Relaxed structures: WMo2Si6

A uniaxial stress strained WMo2Si6 along [010]. Positive strain is tensile. Indices refer to the conventional cell of the ordered crystal (C222). On the hexagonal axes of the simpler crystal in which Mo and W aren't told apart, [010] is of the type <10-10>. The atoms and the rest of the lattice relaxed, so that the only stress is the imposed one.

WMo2Si6 (C222), -1.6% uniaxial strain along [010], relaxed in PBEsol (GPAW):
{"group": "C222", "cell": {"a": 4.591, "b": 7.803, "c": 6.614}, "sites": [["Mo", "4k", 0.25, 0.25, 0.3333], ["Si", "4g", 0, 0.1648, 0], ["Si", "8l", 0.2453, 0.0822, 0.6661], ["W", "2b", 0, 0.5, 0]]}

WMo2Si6 (C222), -1.6% uniaxial strain along [010], relaxed in TPSS (VASP):
{"group": "C222", "cell": {"a": 4.59, "b": 7.806, "c": 6.616}, "sites": [["Mo", "4k", 0.25, 0.25, 0.3332], ["Si", "4g", 0, 0.1644, 0], ["Si", "8l", 0.2449, 0.082, 0.6663], ["W", "2b", 0, 0.5, 0]]}

WMo2Si6 (C222), -0.8% uniaxial strain along [010], relaxed in PBEsol (GPAW):
{"group": "C222", "cell": {"a": 4.587, "b": 7.867, "c": 6.599}, "sites": [["Mo", "4k", 0.25, 0.25, 0.3334], ["Si", "4g", 0, 0.1648, 0], ["Si", "8l", 0.2453, 0.0821, 0.666], ["W", "2b", 0, 0.5, 0]]}

WMo2Si6 (C222), -0.8% uniaxial strain along [010], relaxed in TPSS (VASP):
{"group": "C222", "cell": {"a": 4.587, "b": 7.869, "c": 6.602}, "sites": [["Mo", "4k", 0.25, 0.25, 0.3332], ["Si", "4g", 0, 0.1643, 0], ["Si", "8l", 0.2449, 0.0819, 0.6663], ["W", "2b", 0, 0.5, 0]]}

WMo2Si6 (C222), +0.8% uniaxial strain along [010], relaxed in PBEsol (GPAW):
{"group": "C222", "cell": {"a": 4.579, "b": 7.994, "c": 6.571}, "sites": [["Mo", "4k", 0.25, 0.25, 0.3333], ["Si", "4g", 0, 0.1646, 0], ["Si", "8l", 0.2454, 0.0822, 0.6659], ["W", "2b", 0, 0.5, 0]]}

WMo2Si6 (C222), +0.8% uniaxial strain along [010], relaxed in TPSS (VASP):
{"group": "C222", "cell": {"a": 4.579, "b": 7.996, "c": 6.575}, "sites": [["Mo", "4k", 0.25, 0.25, 0.3332], ["Si", "4g", 0, 0.1641, 0], ["Si", "8l", 0.2449, 0.0819, 0.6662], ["W", "2b", 0, 0.5, 0]]}

WMo2Si6 (C222), +1.6% uniaxial strain along [010], relaxed in PBEsol (GPAW):
{"group": "C222", "cell": {"a": 4.575, "b": 8.057, "c": 6.558}, "sites": [["Mo", "4k", 0.25, 0.25, 0.3333], ["Si", "4g", 0, 0.1644, 0], ["Si", "8l", 0.2454, 0.0823, 0.6659], ["W", "2b", 0, 0.5, 0]]}

WMo2Si6 (C222), +1.6% uniaxial strain along [010], relaxed in TPSS (VASP):
{"group": "C222", "cell": {"a": 4.575, "b": 8.06, "c": 6.562}, "sites": [["Mo", "4k", 0.25, 0.25, 0.3332], ["Si", "4g", 0, 0.1639, 0], ["Si", "8l", 0.2449, 0.0819, 0.6661], ["W", "2b", 0, 0.5, 0]]}

WMo2Si6 (C222), +1.6% uniaxial strain along [010], other dimensions held, relaxed in PBEsol (GPAW):
{"group": "C222", "cell": {"a": 4.584, "b": 8.057, "c": 6.585}, "sites": [["Mo", "4k", 0.25, 0.25, 0.3333], ["Si", "4g", 0, 0.1645, 0], ["Si", "8l", 0.2455, 0.0823, 0.6659], ["W", "2b", 0, 0.5, 0]]}

WMo2Si6 (C222), +1.6% uniaxial strain along [010], other dimensions held, relaxed in TPSS (VASP):
{"group": "C222", "cell": {"a": 4.583, "b": 8.06, "c": 6.588}, "sites": [["Mo", "4k", 0.25, 0.25, 0.3332], ["Si", "4g", 0, 0.164, 0], ["Si", "8l", 0.245, 0.082, 0.6662], ["W", "2b", 0, 0.5, 0]]}
